Relaxed structures: Pb4S2SeTe

In Pb4S2SeTe, every Pb atom was replaced by Zn, Sn or Hg. Each began in the structure of Pb4S2SeTe, and the atoms and the lattice relaxed within its symmetry.

Pb4S2SeTe (C2/m), relaxed in LDA (CP2K):
{"group": "C2/m", "cell": {"a": 14.046, "b": 4.241, "c": 7.333, "beta": 99.92}, "sites": [["Pb", "4i", 0.1306, 0.5, 0.8874], ["Pb", "4i", 0.1372, 0, 0.3689], ["S", "4i", 0.2435, 0, 0.7481], ["Se", "2a", 0, 0, 0], ["Te", "2d", 0, 0.5, 0.5]]}

Zn4S2SeTe (C2/m), unstable to distortion according to a learned potential, relaxed in PBEsol (our DFT code):
{"group": "C2/m", "cell": {"a": 12.495, "b": 3.653, "c": 6.48, "beta": 100.23}, "sites": [["S", "4i", 0.2486, 0.5, 0.2414], ["Se", "2a", 0, 0, 0], ["Te", "2d", 0, 0.5, 0.5], ["Zn", "4i", 0.1298, 0.5, 0.8953], ["Zn", "4i", 0.1413, 0, 0.3538]]}

Zn4S2SeTe (C2/m), unstable to distortion according to a learned potential, relaxed in LDA (CP2K):
{"group": "C2/m", "cell": {"a": 12.407, "b": 3.632, "c": 6.431, "beta": 100.26}, "sites": [["S", "4i", 0.2485, 0.5, 0.2412], ["Se", "2a", 0, 0, 0], ["Te", "2d", 0, 0.5, 0.5], ["Zn", "4i", 0.1296, 0.5, 0.8957], ["Zn", "4i", 0.1417, 0, 0.3539]]}

Sn4S2SeTe (C2/m), relaxed in LDA (CP2K):
{"group": "C2/m", "cell": {"a": 13.777, "b": 4.17, "c": 7.193, "beta": 99.77}, "sites": [["S", "4i", 0.2425, 0, 0.7464], ["Se", "2a", 0, 0, 0], ["Sn", "4i", 0.1307, 0.5, 0.887], ["Sn", "4i", 0.1377, 0, 0.3695], ["Te", "2d", 0, 0.5, 0.5]]}

Hg4S2SeTe (C2/m), unstable to distortion according to a learned potential, relaxed in PBEsol (our DFT code):
{"group": "C2/m", "cell": {"a": 13.354, "b": 3.96, "c": 6.946, "beta": 99.94}, "sites": [["Hg", "4i", 0.1296, 0.5, 0.8889], ["Hg", "4i", 0.1371, 0, 0.3647], ["S", "4i", 0.2483, 0.5, 0.2435], ["Se", "2a", 0, 0, 0], ["Te", "2d", 0, 0.5, 0.5]]}

Hg4S2SeTe (C2/m), unstable to distortion according to a learned potential, relaxed in LDA (CP2K):
{"group": "C2/m", "cell": {"a": 13.241, "b": 3.943, "c": 6.907, "beta": 100.02}, "sites": [["Hg", "4i", 0.1295, 0.5, 0.8895], ["Hg", "4i", 0.1373, 0, 0.3645], ["S", "4i", 0.2489, 0.5, 0.2437], ["Se", "2a", 0, 0, 0], ["Te", "2d", 0, 0.5, 0.5]]}

Hg4S2SeTe (C2/m), held on the lattice of Pb4S2SeTe, relaxed in r2SCAN (our DFT code):
{"group": "C2/m", "cell": {"a": 14.453, "b": 4.359, "c": 7.541, "beta": 99.93}, "sites": [["Hg", "4i", 0.1138, 0.5, 0.8975], ["Hg", "4i", 0.1326, 0, 0.3236], ["S", "4i", 0.2191, 0.5, 0.2173], ["Se", "2a", 0, 0, 0], ["Te", "2d", 0, 0.5, 0.5]]}

Hg4S2SeTe (C2/m), held on the lattice of Pb4S2SeTe, relaxed in PBEsol (our DFT code):
{"group": "C2/m", "cell": {"a": 14.274, "b": 4.304, "c": 7.442, "beta": 99.92}, "sites": [["Hg", "4i", 0.1159, 0.5, 0.8984], ["Hg", "4i", 0.1309, 0, 0.3294], ["S", "4i", 0.2207, 0.5, 0.2222], ["Se", "2a", 0, 0, 0], ["Te", "2d", 0, 0.5, 0.5]]}

Hg4S2SeTe (C2/m), held on the lattice of Pb4S2SeTe, relaxed in LDA (CP2K):
{"group": "C2/m", "cell": {"a": 14.048, "b": 4.241, "c": 7.331, "beta": 99.92}, "sites": [["Hg", "4i", 0.1218, 0.5, 0.8974], ["Hg", "4i", 0.1324, 0, 0.338], ["S", "4i", 0.2293, 0.5, 0.2283], ["Se", "2a", 0, 0, 0], ["Te", "2d", 0, 0.5, 0.5]]}
